Relaxed structures: HfCoNiSi2

Biaxial strain was applied to HfCoNiSi2 in the (100) plane. Positive strain is tensile. The atoms and the rest of the lattice relaxed, so that the only stress is the imposed one.

HfCoNiSi2 (I-4m2), -1.5% biaxial strain in the (100) plane, spin-polarized, relaxed in PBEsol (VASP):
{"group": "Imm2", "cell": {"a": 3.632, "b": 3.743, "c": 9.485}, "sites": [["Co", "2a", 0, 0, 0.2531], ["Hf", "2b", 0, 0.5, 0.9998], ["Ni", "2a", 0, 0, 0.7469], ["Si", "2b", 0, 0.5, 0.3803], ["Si", "2b", 0, 0.5, 0.6198]]}

HfCoNiSi2 (I-4m2), -0.75% biaxial strain in the (100) plane, spin-polarized, relaxed in PBEsol (VASP):
{"group": "Imm2", "cell": {"a": 3.66, "b": 3.715, "c": 9.557}, "sites": [["Co", "2a", 0, 0, 0.2515], ["Hf", "2b", 0, 0.5, 0.9999], ["Ni", "2a", 0, 0, 0.7485], ["Si", "2b", 0, 0.5, 0.3806], ["Si", "2b", 0, 0.5, 0.6195]]}

HfCoNiSi2 (I-4m2), +0.75% biaxial strain in the (100) plane, spin-polarized, relaxed in PBEsol (VASP):
{"group": "Imm2", "cell": {"a": 3.66, "b": 3.715, "c": 9.702}, "sites": [["Co", "2a", 0, 0, 0.2515], ["Hf", "2b", 0, 0.5, 0.9999], ["Ni", "2a", 0, 0, 0.7485], ["Si", "2b", 0, 0.5, 0.3811], ["Si", "2b", 0, 0.5, 0.619]]}

HfCoNiSi2 (I-4m2), +1.5% biaxial strain in the (100) plane, spin-polarized, relaxed in PBEsol (VASP):
{"group": "Imm2", "cell": {"a": 3.632, "b": 3.743, "c": 9.774}, "sites": [["Co", "2a", 0, 0, 0.253], ["Hf", "2b", 0, 0.5, 0.9999], ["Ni", "2a", 0, 0, 0.747], ["Si", "2b", 0, 0.5, 0.3814], ["Si", "2b", 0, 0.5, 0.6187]]}

HfCoNiSi2 (I-4m2), +1.5% biaxial strain in the (100) plane, other dimensions held, spin-polarized, relaxed in PBEsol (VASP):
{"group": "Imm2", "cell": {"a": 3.688, "b": 3.743, "c": 9.774}, "sites": [["Co", "2a", 0, 0, 0.2515], ["Hf", "2b", 0, 0.5, 0.9999], ["Ni", "2a", 0, 0, 0.7485], ["Si", "2b", 0, 0.5, 0.3807], ["Si", "2b", 0, 0.5, 0.6194]]}
